Relaxed structures: AuAg2In

In AuAg2In, every Ag atom was replaced by Cu, Pd or Sn. Each began in the structure of AuAg2In, and the atoms and the lattice relaxed within its symmetry.

AuAg2In (started in Pmmm), relaxed in PBEsol (our DFT code):
{"group": "P4/mmm", "cell": {"a": 4.08, "c": 4.273}, "sites": [["Ag", "2f", 0, 0.5, 0], ["Au", "1d", 0.5, 0.5, 0.5], ["In", "1b", 0, 0, 0.5]]}

AuAg2In (started in Pmmm), relaxed in OFR2 (VASP):
{"group": "P4/mmm", "cell": {"a": 4.082, "c": 4.297}, "sites": [["Ag", "2f", 0, 0.5, 0], ["Au", "1d", 0.5, 0.5, 0.5], ["In", "1b", 0, 0, 0.5]]}

AuPd2In (P4/mmm), relaxed in OFR2 (VASP):
{"group": "P4/mmm", "cell": {"a": 4.112, "c": 3.86}, "sites": [["Au", "1d", 0.5, 0.5, 0.5], ["In", "1b", 0, 0, 0.5], ["Pd", "2f", 0, 0.5, 0]]}

AuPd2In (P4/mmm), relaxed in LDA (SIESTA):
{"group": "P4/mmm", "cell": {"a": 4.075, "c": 3.83}, "sites": [["Au", "1d", 0.5, 0.5, 0.5], ["In", "1b", 0, 0, 0.5], ["Pd", "2f", 0, 0.5, 0]]}

AuSn2In (P4/mmm), unstable to distortion according to a learned potential, relaxed in r2SCAN (our DFT code):
{"group": "P4/mmm", "cell": {"a": 4.686, "c": 4.365}, "sites": [["Au", "1d", 0.5, 0.5, 0.5], ["In", "1b", 0, 0, 0.5], ["Sn", "2f", 0, 0.5, 0]]}

AuSn2In (P4/mmm), unstable to distortion according to a learned potential, relaxed in PBEsol (our DFT code):
{"group": "P4/mmm", "cell": {"a": 4.648, "c": 4.307}, "sites": [["Au", "1d", 0.5, 0.5, 0.5], ["In", "1b", 0, 0, 0.5], ["Sn", "2f", 0, 0.5, 0]]}

AuSn2In (P4/mmm), unstable to distortion according to a learned potential, relaxed in LDA (SIESTA):
{"group": "P4/mmm", "cell": {"a": 4.615, "c": 4.272}, "sites": [["Au", "1d", 0.5, 0.5, 0.5], ["In", "1b", 0, 0, 0.5], ["Sn", "2f", 0, 0.5, 0]]}

AuCu2In (Pmmm), held on the lattice of AuAg2In, relaxed in r2SCAN (our DFT code):
{"group": "Pmmm", "cell": {"a": 4.104, "b": 4.107, "c": 4.359}, "sites": [["Au", "1g", 0, 0.5, 0.5], ["Cu", "1a", 0, 0, 0], ["Cu", "1f", 0.5, 0.5, 0], ["In", "1d", 0.5, 0, 0.5]]}

AuCu2In (Pmmm), held on the lattice of AuAg2In, relaxed in PBEsol (our DFT code):
{"group": "Pmmm", "cell": {"a": 4.077, "b": 4.082, "c": 4.273}, "sites": [["Au", "1g", 0, 0.5, 0.5], ["Cu", "1a", 0, 0, 0], ["Cu", "1f", 0.5, 0.5, 0], ["In", "1d", 0.5, 0, 0.5]]}
